Relaxed structures: In8TeSSe6

Biaxial strain was applied to In8TeSSe6 in the (0001) plane. Positive strain is tensile. Indices refer to the conventional cell of the ordered crystal (R3m). The atoms and the rest of the lattice relaxed, so that the only stress is the imposed one.

In8TeSSe6 (R3m), -1% biaxial strain in the (0001) plane, relaxed in PBE+D3(BJ):
{"group": "R3m", "cell": {"a": 8.018, "c": 25.318}, "sites": [["In", "3a", 0, 0, 0.4998], ["In", "3a", 0, 0, 0.6099], ["In", "9b", 0.0047, 0.5023, 0.5028], ["In", "9b", 0.1679, 0.3359, 0.9464], ["S", "3a", 0, 0, 0.3241], ["Se", "9b", 0.0042, 0.5021, 0.33], ["Se", "9b", 0.1679, 0.3359, 0.4502], ["Te", "3a", 0, 0, 0.1086]]}

In8TeSSe6 (R3m), -2% biaxial strain in the (0001) plane, relaxed in PBE+D3(BJ):
{"group": "R3m", "cell": {"a": 7.937, "c": 25.501}, "sites": [["In", "3a", 0, 0, 0.5001], ["In", "3a", 0, 0, 0.6093], ["In", "9b", 0.004, 0.502, 0.5033], ["In", "9b", 0.1679, 0.3357, 0.946], ["S", "3a", 0, 0, 0.3242], ["Se", "9b", 0.0043, 0.5022, 0.3301], ["Se", "9b", 0.1681, 0.3361, 0.4502], ["Te", "3a", 0, 0, 0.1083]]}

In8TeSSe6 (R3m), -3% biaxial strain in the (0001) plane, relaxed in PBE+D3(BJ):
{"group": "R3m", "cell": {"a": 7.856, "c": 25.678}, "sites": [["In", "3a", 0, 0, 0.5005], ["In", "3a", 0, 0, 0.6088], ["In", "9b", 0.0032, 0.5016, 0.5037], ["In", "9b", 0.1678, 0.3356, 0.9456], ["S", "3a", 0, 0, 0.3244], ["Se", "9b", 0.0045, 0.5023, 0.3302], ["Se", "9b", 0.1682, 0.3364, 0.4502], ["Te", "3a", 0, 0, 0.108]]}

In8TeSSe6 (R3m), -3% biaxial strain in the (0001) plane, other dimensions held, relaxed in PBE+D3(BJ):
{"group": "R3m", "cell": {"a": 7.856, "c": 25.13}, "sites": [["In", "3a", 0, 0, 0.4989], ["In", "3a", 0, 0, 0.609], ["In", "9b", 0.0043, 0.5021, 0.5031], ["In", "9b", 0.1678, 0.3357, 0.9468], ["S", "3a", 0, 0, 0.3264], ["Se", "9b", 0.0058, 0.5029, 0.3318], ["Se", "9b", 0.1685, 0.337, 0.4482], ["Te", "3a", 0, 0, 0.1069]]}
